Crystal record: Fe2CoPd (R3m)

Fe2CoPd was modelled from Fe2CoNi (R3m; itself made from CoPt2Ni by substitution) by replacing Ni by Pd.

How was it computed?
The geometry is from PBE (VASP, 450 eV cutoff) under symmetry constraints. Values from the machine-learned potential PET-OMat-S follow a separate relaxation.

Computing times, on virtual CPUs of a shared server
Method | k-points | One run
PBE (VASP) | 16×16×16 | 2.6 min on 8 CPUs
PET-OMat-S | n/a | under 1 s on 1 CPU
One run is the wall time to compute the 4-atom cell from scratch, at fixed geometry with those k-points, plus any analysis of its bands, orbitals and charges, which differs between methods.

A machine-learned potential finds that this structure, once disturbed, distorts and gains at least 35 meV per atom. The density of states is a broadened average over interpolated bands, and can be 20% or more from the value at the Fermi level itself. The Fermi velocity is from interpolated bands, which at times puts it 10 to 20% too low. The spins were started parallel, and another order may lie lower.

Where are the atoms?
The crystal is trigonal (R3m). Its primitive cell in POSCAR format:
Fe2CoPd
1.0
1.3414 2.3234 0
-1.3414 2.3234 0
0 -1.5489 8.2161
Fe Co Pd
2 1 1
Direct
0.504 0.504 0.5121
0.2519 0.2519 0.7557
0.994 0.994 0.982
0.75 0.75 0.2501

What is known of its stability?
At 0 K, PET-OMat-S finds it unstable against strain. In PBE it is unstable against its elements.

What does the calculation predict?
Formation energy (eV/atom): PBE gives 0.081, PET-OMat-S gives 0.085
Spin moment per atom (μB): PBE gives 1.88
Volume per atom (Å³): PBE gives 12.80, PET-OMat-S gives 12.66
Density of states at E_F (states/eV per atom): PBE gives 0.90
Mean Fermi velocity (10⁵ m/s): PBE gives 2.8

It has no band gap in PBE, and the states at the Fermi level are mainly Fe d and Co d.